Crystal record: CsWSO6 (P312)

This crystal was built from CsMoTeO6 (P312) by replacing Te by S, then replacing Mo by W.

Method
The geometry is from r2SCAN (VASP, 520 eV cutoff) under symmetry constraints. Values from the machine-learned potential PET-OMat-S follow a separate relaxation.

Computing times, on virtual CPUs of a shared Intel Xeon server
Method | k-points | One run
r2SCAN (VASP) | 7×7×5 | not given
r2SCAN (GPAW) | 7×7×5 | 2.3 min on 8 CPUs
LAK (VASP) | 7×7×5 | not given
mBEEF (VASP) | 7×7×5 | not given
PET-OMat-S | n/a | under 1 s on 1 CPU
One run is the wall time to compute the 9-atom cell from scratch, at fixed geometry with those k-points, plus any analysis of its bands, orbitals and charges, which differs between methods.

The formation energy's elemental references include the S8 molecule. The density of states is a broadened average over interpolated bands, and can be 20% or more from the value at the Fermi level itself.

Properties
Property | r2SCAN | PET-OMat-S
Formation energy (eV/atom) | −1.596 | n/a
Volume per atom (Å³) | 15.95 | 16.40
Bulk modulus (GPa) | n/a | 63
Density of states at E_F (states/eV per atom) | 0.22 | n/a

It has no band gap in r2SCAN, and the states at the Fermi level are mainly W d and O p. The hybrid HSE06 in the program VASP has no result, as it failed a test of convergence.

Stability
At 0 K, PET-OMat-S finds no imaginary vibration in a supercell of 72 atoms.

Structure
data_CsWSO6
_symmetry_space_group_name_H-M 'P312'
_symmetry_Int_Tables_number 149
_cell_length_a 4.979
_cell_length_b 4.979
_cell_length_c 6.688
_cell_angle_alpha 90
_cell_angle_beta 90
_cell_angle_gamma 120
loop_
_atom_site_label
_atom_site_fract_x
_atom_site_fract_y
_atom_site_fract_z
O1 0.6216 0.0351 0.3488
W1 0.3333 0.6667 0.5
S1 0.6667 0.3333 0.5
Cs1 0 0 0